Relaxed structures: HfZrS4

In HfZrS4, one S atom in 16 (next to 3 Zr) was replaced by Cl, As or I. All runs used one cell of 24 atoms, in which the atoms and the lattice relaxed.

HfZrS4 (P-3m1), relaxed in rev-vdW-DF2 (VASP):
{"group": "P-3m1", "cell": {"a": 3.634, "c": 11.629}, "sites": [["Hf", "1b", 0, 0, 0.5], ["S", "2d", "1/3", "2/3", 0.3758], ["S", "2d", "1/3", "2/3", 0.8736], ["Zr", "1a", 0, 0, 0]]}

Cl substituting for S (next to 3 Zr) in HfZrS4 (P-3m1), 1 in 16, relaxed in rev-vdW-DF2 (VASP):
{"group": "P3m1", "cell": {"a": 7.238, "c": 11.702}, "sites": [["Cl", "1a", 0, 0, 0.1327], ["Hf", "1b", "1/3", "2/3", 0.5011], ["Hf", "3d", 0.3334, 0.1667, 0.5008], ["S", "1a", 0, 0, 0.6247], ["S", "1c", "2/3", "1/3", 0.3768], ["S", "1c", "2/3", "1/3", 0.8684], ["S", "3d", 0, 0.5, 0.6249], ["S", "3d", 0.165, 0.3301, 0.8736], ["S", "3d", 0.1669, 0.3338, 0.3767], ["S", "3d", 0.5011, 0.0022, 0.1262], ["Zr", "1b", "1/3", "2/3", 0.999], ["Zr", "3d", 0.3426, 0.1713, 0.9969]]}

Cl substituting for S (next to 3 Zr) in HfZrS4 (P-3m1), 1 in 16, relaxed in r2SCAN+rVV10 (VASP):
{"group": "P3m1", "cell": {"a": 7.269, "c": 11.788}, "sites": [["Cl", "1a", 0, 0, 0.1309], ["Hf", "1b", "1/3", "2/3", 0.5007], ["Hf", "3d", 0.3334, 0.1667, 0.5007], ["S", "1a", 0, 0, 0.6219], ["S", "1c", "2/3", "1/3", 0.3794], ["S", "1c", "2/3", "1/3", 0.8706], ["S", "3d", 0.0002, 0.5001, 0.622], ["S", "3d", 0.165, 0.33, 0.8761], ["S", "3d", 0.1668, 0.3335, 0.3791], ["S", "3d", 0.5011, 0.0022, 0.1241], ["Zr", "1b", "1/3", "2/3", 0.9993], ["Zr", "3d", 0.3429, 0.1715, 0.997]]}

As substituting for S (next to 3 Zr) in HfZrS4 (P-3m1), 1 in 16, spin-polarized, relaxed in rev-vdW-DF2 (VASP):
{"group": "P3m1", "cell": {"a": 7.26, "c": 11.583}, "sites": [["As", "1a", 0, 0, 0.1444], ["Hf", "1b", "1/3", "2/3", 0.4977], ["Hf", "3d", 0.3336, 0.1668, 0.5008], ["S", "1a", 0, 0, 0.6252], ["S", "1c", "2/3", "1/3", 0.3758], ["S", "1c", "2/3", "1/3", 0.8696], ["S", "3d", 0.002, 0.501, 0.6243], ["S", "3d", 0.1655, 0.331, 0.3746], ["S", "3d", 0.1675, 0.335, 0.8716], ["S", "3d", 0.5, 0, 0.1268], ["Zr", "1b", "1/3", "2/3", 0.0019], ["Zr", "3d", 0.334, 0.167, 0.997]]}

As substituting for S (next to 3 Zr) in HfZrS4 (P-3m1), 1 in 16, spin-polarized, relaxed in r2SCAN+rVV10 (VASP):
{"group": "P3m1", "cell": {"a": 7.295, "c": 11.678}, "sites": [["As", "1a", 0, 0, 0.1409], ["Hf", "1b", "1/3", "2/3", 0.4989], ["Hf", "3d", 0.3335, 0.1668, 0.5007], ["S", "1a", 0, 0, 0.6223], ["S", "1c", "2/3", "1/3", 0.3787], ["S", "1c", "2/3", "1/3", 0.8718], ["S", "3d", 0.0002, 0.5001, 0.1241], ["S", "3d", 0.0012, 0.5006, 0.6219], ["S", "3d", 0.166, 0.332, 0.3779], ["S", "3d", 0.1673, 0.3346, 0.8738], ["Zr", "1b", "1/3", "2/3", 0.0015], ["Zr", "3d", 0.3338, 0.1669, 0.997]]}

I substituting for S (next to 3 Zr) in HfZrS4 (P-3m1), 1 in 16, relaxed in rev-vdW-DF2 (VASP):
{"group": "P3m1", "cell": {"a": 7.269, "c": 12.007}, "sites": [["Hf", "1b", "1/3", "2/3", 0.5082], ["Hf", "3d", 0.3337, 0.1669, 0.5057], ["I", "1a", 0, 0, 0.1543], ["S", "1a", 0, 0, 0.6254], ["S", "1c", "2/3", "1/3", 0.3844], ["S", "1c", "2/3", "1/3", 0.8617], ["S", "3d", 0.1654, 0.3309, 0.8702], ["S", "3d", 0.1679, 0.3358, 0.3859], ["S", "3d", 0.5005, 0.0011, 0.6266], ["S", "3d", 0.5013, 0.0026, 0.1149], ["Zr", "1b", "1/3", "2/3", 0.993], ["Zr", "3d", 0.3451, 0.1725, 0.9877]]}

I substituting for S (next to 3 Zr) in HfZrS4 (P-3m1), 1 in 16, relaxed in r2SCAN+rVV10 (VASP):
{"group": "P3m1", "cell": {"a": 7.301, "c": 12.119}, "sites": [["Hf", "1b", "1/3", "2/3", 0.5082], ["Hf", "3d", 0.3337, 0.1669, 0.5062], ["I", "1a", 0, 0, 0.1525], ["S", "1a", 0, 0, 0.623], ["S", "1c", "2/3", "1/3", 0.3877], ["S", "1c", "2/3", "1/3", 0.8635], ["S", "3d", 0.1653, 0.3305, 0.8723], ["S", "3d", 0.1677, 0.3353, 0.389], ["S", "3d", 0.5004, 0.0008, 0.6241], ["S", "3d", 0.5012, 0.0024, 0.1119], ["Zr", "1b", "1/3", "2/3", 0.9922], ["Zr", "3d", 0.3455, 0.1727, 0.9875]]}
